Relaxed structures: TaC

In TaC, one C atom in 16 (site 1 of 2) was replaced by B, N or P. All runs used one cell of 32 atoms, in which the atoms and the lattice relaxed.

B substituting for C (site 1 of 2) in TaC (P63mc), 1 in 16, relaxed in r2SCAN (VASP):
{"group": "P3m1", "cell": {"a": 6.842, "c": 11.083}, "sites": [["B", "1a", 0, 0, 0.2501], ["C", "1b", "1/3", "2/3", 0.7505], ["C", "1c", "2/3", "1/3", 0.0002], ["C", "1c", "2/3", "1/3", 0.499], ["C", "3d", 0.1666, 0.3332, 0.5022], ["C", "3d", 0.1679, 0.3358, 0.9988], ["C", "3d", 0.3343, 0.1671, 0.7502], ["C", "3d", 0.5011, 0.0021, 0.2494], ["Ta", "1a", 0, 0, 0.059], ["Ta", "1b", "1/3", "2/3", 0.5642], ["Ta", "1c", "2/3", "1/3", 0.3093], ["Ta", "1c", "2/3", "1/3", 0.8109], ["Ta", "3d", 0.0008, 0.5004, 0.0638], ["Ta", "3d", 0.1666, 0.3332, 0.8095], ["Ta", "3d", 0.1704, 0.3408, 0.3118], ["Ta", "3d", 0.3339, 0.167, 0.5639]]}

B substituting for C (site 1 of 2) in TaC (P63mc), 1 in 16, relaxed in PBE (VASP):
{"group": "P3m1", "cell": {"a": 6.869, "c": 11.101}, "sites": [["B", "1a", 0, 0, 0.2505], ["C", "1b", "1/3", "2/3", 0.7512], ["C", "1c", "2/3", "1/3", 0.4988], ["C", "1c", "2/3", "1/3", 0.9998], ["C", "3d", 0.1665, 0.333, 0.5016], ["C", "3d", 0.168, 0.3359, 0.9985], ["C", "3d", 0.3343, 0.1671, 0.751], ["C", "3d", 0.5012, 0.0024, 0.2501], ["Ta", "1a", 0, 0, 0.0589], ["Ta", "1b", "1/3", "2/3", 0.5646], ["Ta", "1c", "2/3", "1/3", 0.3088], ["Ta", "1c", "2/3", "1/3", 0.8102], ["Ta", "3d", 0.0007, 0.5004, 0.0642], ["Ta", "3d", 0.1666, 0.3332, 0.8088], ["Ta", "3d", 0.1705, 0.341, 0.3111], ["Ta", "3d", 0.3339, 0.167, 0.5645]]}

N substituting for C (site 1 of 2) in TaC (P63mc), 1 in 16, relaxed in r2SCAN (VASP):
{"group": "P3m1", "cell": {"a": 6.814, "c": 11.065}, "sites": [["C", "1b", "1/3", "2/3", 0.7505], ["C", "1c", "2/3", "1/3", 0.5002], ["C", "1c", "2/3", "1/3", 0.9989], ["C", "3d", 0.0014, 0.5007, 0.2516], ["C", "3d", 0.1657, 0.3313, 0.9994], ["C", "3d", 0.1668, 0.3336, 0.4976], ["C", "3d", 0.3331, 0.1665, 0.7504], ["N", "1a", 0, 0, 0.2518], ["Ta", "1a", 0, 0, 0.0656], ["Ta", "1b", "1/3", "2/3", 0.5636], ["Ta", "1c", "2/3", "1/3", 0.3114], ["Ta", "1c", "2/3", "1/3", 0.8096], ["Ta", "3d", 0.1659, 0.3319, 0.3097], ["Ta", "3d", 0.1666, 0.3332, 0.8102], ["Ta", "3d", 0.3327, 0.1664, 0.5635], ["Ta", "3d", 0.5003, 0.0005, 0.0642]]}

N substituting for C (site 1 of 2) in TaC (P63mc), 1 in 16, relaxed in PBE (VASP):
{"group": "P3m1", "cell": {"a": 6.84, "c": 11.085}, "sites": [["C", "1b", "1/3", "2/3", 0.7513], ["C", "1c", "2/3", "1/3", 0.4997], ["C", "1c", "2/3", "1/3", 0.9986], ["C", "3d", 0.0014, 0.5007, 0.2523], ["C", "3d", 0.1656, 0.3312, 0.9989], ["C", "3d", 0.1669, 0.3338, 0.4972], ["C", "3d", 0.3331, 0.1666, 0.7511], ["N", "1a", 0, 0, 0.2529], ["Ta", "1a", 0, 0, 0.0664], ["Ta", "1b", "1/3", "2/3", 0.5641], ["Ta", "1c", "2/3", "1/3", 0.3107], ["Ta", "1c", "2/3", "1/3", 0.8089], ["Ta", "3d", 0.1658, 0.3317, 0.3089], ["Ta", "3d", 0.1666, 0.3332, 0.8095], ["Ta", "3d", 0.3326, 0.1663, 0.5639], ["Ta", "3d", 0.5002, 0.0004, 0.0647]]}

P substituting for C (site 1 of 2) in TaC (P63mc), 1 in 16, relaxed in r2SCAN (VASP):
{"group": "P3m1", "cell": {"a": 6.907, "c": 11.112}, "sites": [["C", "1b", "1/3", "2/3", 0.7524], ["C", "1c", "2/3", "1/3", 0.0013], ["C", "1c", "2/3", "1/3", 0.4941], ["C", "3d", 0.1646, 0.3292, 0.5126], ["C", "3d", 0.1688, 0.3376, 0.9928], ["C", "3d", 0.3385, 0.1692, 0.7502], ["C", "3d", 0.5028, 0.0056, 0.2465], ["P", "1a", 0, 0, 0.254], ["Ta", "1a", 0, 0, 0.0404], ["Ta", "1b", "1/3", "2/3", 0.5639], ["Ta", "1c", "2/3", "1/3", 0.3056], ["Ta", "1c", "2/3", "1/3", 0.8124], ["Ta", "3d", 0.0032, 0.5016, 0.0594], ["Ta", "3d", 0.1664, 0.3328, 0.8043], ["Ta", "3d", 0.1889, 0.3777, 0.3248], ["Ta", "3d", 0.3392, 0.1696, 0.5654]]}

P substituting for C (site 1 of 2) in TaC (P63mc), 1 in 16, relaxed in PBE (VASP):
{"group": "P3m1", "cell": {"a": 6.943, "c": 11.1}, "sites": [["C", "1b", "1/3", "2/3", 0.7537], ["C", "1c", "2/3", "1/3", 0.0033], ["C", "1c", "2/3", "1/3", 0.4907], ["C", "3d", 0.1638, 0.3276, 0.5144], ["C", "3d", 0.168, 0.3359, 0.9916], ["C", "3d", 0.3401, 0.1701, 0.7511], ["C", "3d", 0.5023, 0.0045, 0.2464], ["P", "1a", 0, 0, 0.2562], ["Ta", "1a", 0, 0, 0.0414], ["Ta", "1b", "1/3", "2/3", 0.5639], ["Ta", "1c", "2/3", "1/3", 0.3021], ["Ta", "1c", "2/3", "1/3", 0.8136], ["Ta", "3d", 0.005, 0.5025, 0.0589], ["Ta", "3d", 0.1662, 0.3324, 0.8019], ["Ta", "3d", 0.1895, 0.379, 0.3257], ["Ta", "3d", 0.3417, 0.1709, 0.5658]]}
